Relaxed structures: KNa4CuSb2

In KNa4CuSb2, one Sb atom in 8 was replaced by Ge or Te. All runs used one cell of 32 atoms, in which the atoms and the lattice relaxed.

Ge substituting for Sb in KNa4CuSb2 (R-3m), 1 in 8, spin-polarized, relaxed in PBEsol (VASP):
{"group": "R3m", "cell": {"a": 10.626, "c": 27.1}, "sites": [["Cu", "3a", 0, 0, 0.0031], ["Cu", "9b", 0.001, 0.5005, 0.0017], ["Ge", "3a", 0, 0, 0.0873], ["K", "3a", 0, 0, 0.4995], ["K", "9b", 0.1711, 0.3422, 0.8332], ["Na", "3a", 0, 0, 0.2301], ["Na", "3a", 0, 0, 0.3703], ["Na", "3a", 0, 0, 0.6306], ["Na", "3a", 0, 0, 0.7775], ["Na", "9b", 0.0065, 0.5032, 0.6306], ["Na", "9b", 0.0089, 0.5044, 0.7676], ["Na", "9b", 0.167, 0.3341, 0.5582], ["Na", "9b", 0.1679, 0.3358, 0.7023], ["Sb", "3a", 0, 0, 0.9106], ["Sb", "9b", 0.0005, 0.5003, 0.092], ["Sb", "9b", 0.167, 0.334, 0.2447]]}

Te substituting for Sb in KNa4CuSb2 (R-3m), 1 in 8, relaxed in PBEsol (VASP):
{"group": "R3m", "cell": {"a": 10.592, "c": 27.821}, "sites": [["Cu", "3a", 0, 0, 0.0102], ["Cu", "9b", 0.1722, 0.3444, 0.3268], ["K", "3a", 0, 0, 0.4995], ["K", "9b", 0.0386, 0.5193, 0.5007], ["Na", "3a", 0, 0, 0.2194], ["Na", "3a", 0, 0, 0.3708], ["Na", "3a", 0, 0, 0.6232], ["Na", "3a", 0, 0, 0.7422], ["Na", "9b", 0.0032, 0.5016, 0.2442], ["Na", "9b", 0.1688, 0.3376, 0.1121], ["Na", "9b", 0.1692, 0.3384, 0.7036], ["Na", "9b", 0.1791, 0.3582, 0.9633], ["Sb", "3a", 0, 0, 0.9235], ["Sb", "9b", 0.0018, 0.5009, 0.0825], ["Sb", "9b", 0.0025, 0.5012, 0.9042], ["Te", "3a", 0, 0, 0.0987]]}
